Trigonal In3Ga3S3TeSe2 from first principles

In3Ga3S3TeSe2 was built from InGaSSe (P3m1) by replacing 33.3% of the Se by Te in an ordered pattern.

We optimised the atoms and lattice with plane-wave r2SCAN+D3(BJ) in our DFT code, keeping the symmetry. For comparison we relaxed it with the hybrid HSE06+D3(BJ) (our DFT code) and rVV10 (VASP).

Computing times, on virtual CPUs of a shared AMD EPYC server
Method | k-points | One run
r2SCAN+D3(BJ) (our DFT code) | 4×4×3 | 49 s on 1 CPU
r2SCAN+D3(BJ) (VASP) | 4×4×3 | not given
rVV10 (VASP) | 4×4×3 | not given
SCAN (GPAW) | 4×4×3 | not given
B3LYP (VASP) | 3×3×2 | not given
HSE06+D3(BJ) (our DFT code) | 3×3×2 | 57 s on 2 CPUs
One run is the wall time to compute the 12-atom cell from scratch, at fixed geometry with those k-points, plus any analysis of its bands, orbitals and charges, which differs between methods. Semilocal runs correct the energies, forces and stresses of HSE06+D3(BJ) (our DFT code) for a coarse k-mesh, and a single run's time leaves them out.

Spin-orbit coupling is left out of the properties listed below, though the crystal holds Te. The formation energy's elemental references include the S8 molecule. HSE06+D3(BJ) (our DFT code): In tests on layered crystals, this functional made a layer's own lattice about 1% too small, and put the layers about 3% too close. The HSE06+D3(BJ) k-mesh is coarse, which can put its gap about 0.05 eV off.

The crystal is trigonal (P31m). Its primitive cell in fractional coordinates:
a, b, c = 6.666, 6.666, 8.266 Å; α, β, γ = 90°, 90°, 120°
S 0.0009 0.6667 0.5742
S 0.3325 0.3325 0.5742
S 0.6667 0.0009 0.5742
Ga 0.9993 0.9993 0.6896
Ga 0.334 0.6667 0.6896
Ga 0.6667 0.334 0.6896
Te 0.6667 0.6667 0.2024
Se 0 0.3333 0.1685
Se 0.3333 0 0.1685
In 0.0025 0.0025 0.0051
In 0.3308 0.6667 0.0051
In 0.6667 0.3308 0.0051

At 0 K, r2SCAN+D3(BJ) finds no imaginary vibration at the zone centre.

Property | r2SCAN+D3(BJ) | HSE06+D3(BJ) | rVV10
Band gap (eV) | 0.86 | 1.15 | 0.25
Formation energy (eV/atom) | −0.609 | −0.580 | −0.484
Volume per atom (Å³) | 26.51 | 25.28 | 27.47
Bulk modulus (GPa) | n/a | n/a | 29
Harmonic-mean electron mass (m_e) | 0.178 | 0.163 | n/a

In r2SCAN+D3(BJ) the gap is nearly direct in this ordered cell. The hybrid B3LYP in the program VASP disagrees on the band gap, giving 1.57 eV.